Crystal record: TaSi2C3 (Cmc21)

The starting structure is that of SiC (P6_3mc), with 1/3 of the Si replaced by Ta in one ordered arrangement.

Structure relaxed by r2SCAN in our DFT code. Also run on that structure: the hybrid HSE06 (our DFT code). Relaxed separately: PBEsol (our DFT code) and the machine-learned potential PET-OMat-S.

Computing times, on virtual CPUs of a shared AMD EPYC server
Method | k-points | One run
r2SCAN (our DFT code) | 7×7×7 | 65 s on 1 CPU
r2SCAN (GPAW) | 7×7×7 | not given
PBEsol (our DFT code) | 7×7×7 | 36 s on 1 CPU
TASK (VASP) | 7×7×7 | not given
r2SCAN+rVV10 (our DFT code) | 7×7×7 | 84 s on 2 CPUs
HSE06 (our DFT code) | 7×7×7 | 64 s on 6 CPUs
HSE12s (our DFT code) | 7×7×7 | 63 s on 6 CPUs
PET-OMat-S | n/a | under 1 s on 1 CPU
One run is the wall time to compute the 12-atom cell from scratch, at fixed geometry with those k-points, plus any analysis of its bands, orbitals and charges, which differs between methods.

The formation energy's elemental references include diamond-cubic C. HSE06 tends to make a metal's bands too wide and its moments too large, so a GGA is often nearer to measurement. The density of states is a broadened average over interpolated bands, and can be 20% or more from the value at the Fermi level itself.

Property | r2SCAN | HSE06 | PBEsol | PET-OMat-S
Formation energy (eV/atom) | −0.083 | n/a | 0.012 | 0.001
Volume per atom (Å³) | 11.31 | n/a | 11.23 | 11.45
Bulk modulus (GPa) | n/a | n/a | 217 | 205
Density of states within 0.4 eV of E_F (states/eV per atom) | 0.24 | 0.19 | 0.26 | n/a
Shear modulus (GPa) | n/a | n/a | 102 | 100
Debye temperature from elasticity (K) | n/a | n/a | 577 | 573
Highest phonon at Γ (cm⁻¹) | n/a | n/a | 831 | 814

It has no band gap in r2SCAN, and the states at the Fermi level are mainly Ta d. It has none in HSE06 or HSE12s either.

At 0 K, PBEsol finds no imaginary vibration at the zone centre, though PET-OMat-S finds it unstable, with imaginary vibration in a supercell of 24 atoms (down to 37i cm⁻¹).

data_TaSi2C3
_symmetry_space_group_name_H-M 'Cmc21'
_symmetry_Int_Tables_number 36
_cell_length_a 9.88
_cell_length_b 5.654
_cell_length_c 4.859
_cell_angle_alpha 90
_cell_angle_beta 90
_cell_angle_gamma 90
loop_
_atom_site_label
_atom_site_fract_x
_atom_site_fract_y
_atom_site_fract_z
C1 0.1852 0.1546 0.3836
C2 0 0.7116 0.4049
Si1 0.1705 0.1581 0.0033
Ta1 0 0.3312 0.4462